Relaxed structures: Pd6GeSi2

One point defect at a time was put into Pd6GeSi2: Si vacancy (site 1 of 2); Si vacancy (site 2 of 2); Si-on-Pd antisite (11-fold site). The perfect cell has 27 atoms. Its lattice was held, and the atoms relaxed.

Pd6GeSi2 (P3), relaxed in PBE (VASP):
{"group": "P3", "cell": {"a": 6.621, "c": 3.503}, "sites": [["Ge", "1c", "2/3", "1/3", 0.0001], ["Pd", "3d", 0.0295, 0.6199, 0.5001], ["Pd", "3d", 0.2626, 0.0058, 0], ["Si", "1a", 0, 0, 0.5], ["Si", "1b", "1/3", "2/3", 0.9997]]}

A neutral Si vacancy (site 1 of 2) in Pd6GeSi2 (P3), 27-atom cell, relaxed in PBE (VASP):
{"group": "R3", "cell": {"a": 11.467, "c": 10.51}, "sites": [["Ge", "9b", 0.0107, 0.3401, 0.9906], ["Pd", "9b", 0.0672, 0.1916, 0.5011], ["Pd", "9b", 0.068, 0.1753, 0.8451], ["Pd", "9b", 0.0761, 0.2107, 0.1553], ["Pd", "9b", 0.1709, 0.7618, 0.6762], ["Pd", "9b", 0.171, 0.7426, 0.9877], ["Pd", "9b", 0.1774, 0.7569, 0.3372], ["Si", "3a", 0, 0, 0.0254], ["Si", "3a", 0, 0, 0.6609], ["Si", "9b", 0.0033, 0.6784, 0.5002]]}

A neutral Si vacancy (site 2 of 2) in Pd6GeSi2 (P3), 27-atom cell, relaxed in PBE (VASP):
{"group": "R3", "cell": {"a": 11.467, "c": 10.51}, "sites": [["Ge", "9b", 0.0037, 0.6691, 0.9978], ["Pd", "9b", 0.0542, 0.5092, 0.8297], ["Pd", "9b", 0.073, 0.5216, 0.1639], ["Pd", "9b", 0.0769, 0.5188, 0.5068], ["Pd", "9b", 0.1673, 0.0869, 0.315], ["Pd", "9b", 0.1689, 0.0907, 0.669], ["Pd", "9b", 0.1738, 0.0922, 0.0161], ["Si", "3a", 0, 0, 0.4892], ["Si", "3a", 0, 0, 0.8483], ["Si", "9b", 0.0001, 0.3314, 0.6669]]}

A neutral Si-on-Pd antisite (11-fold site) in Pd6GeSi2 (P3), 27-atom cell, relaxed in PBE (VASP):
27
Lattice="6.6205 0 3.5034 -3.3103 5.7336 3.5034 -3.3103 -5.7336 3.5034" pbc="T T T"
Si -0.179 -0.395 1.848
Pd -0.777 1.511 3.29
Pd 1.721 0.034 3.358
Ge 3.412 1.935 3.605
Pd -0.98 -1.663 3.821
Pd 1.185 2.347 5.143
Pd 1.508 -2.178 5.248
Pd -2.673 0.055 5.243
Si 0.034 0.084 5.19
Pd -1.946 3.427 5.202
Si -2.105 -3.629 5.28
Pd 3.989 -0.254 5.256
Pd -0.892 -1.506 6.849
Ge 3.338 1.901 6.905
Si 0.002 3.817 6.925
Pd 2.432 4.185 6.913
Si 3.206 -1.841 7.032
Pd 1.684 0.088 6.978
Pd -0.796 1.507 6.984
Ge -3.219 1.874 6.989
Si -3.337 -1.778 7.053
Pd 2.546 -4.235 7.237
Pd -4.951 0.081 7.178
Pd 1.439 -2.057 8.772
Pd -2.52 -0.013 8.752
Si 0.016 0.071 8.779
Pd 1.172 2.366 8.829
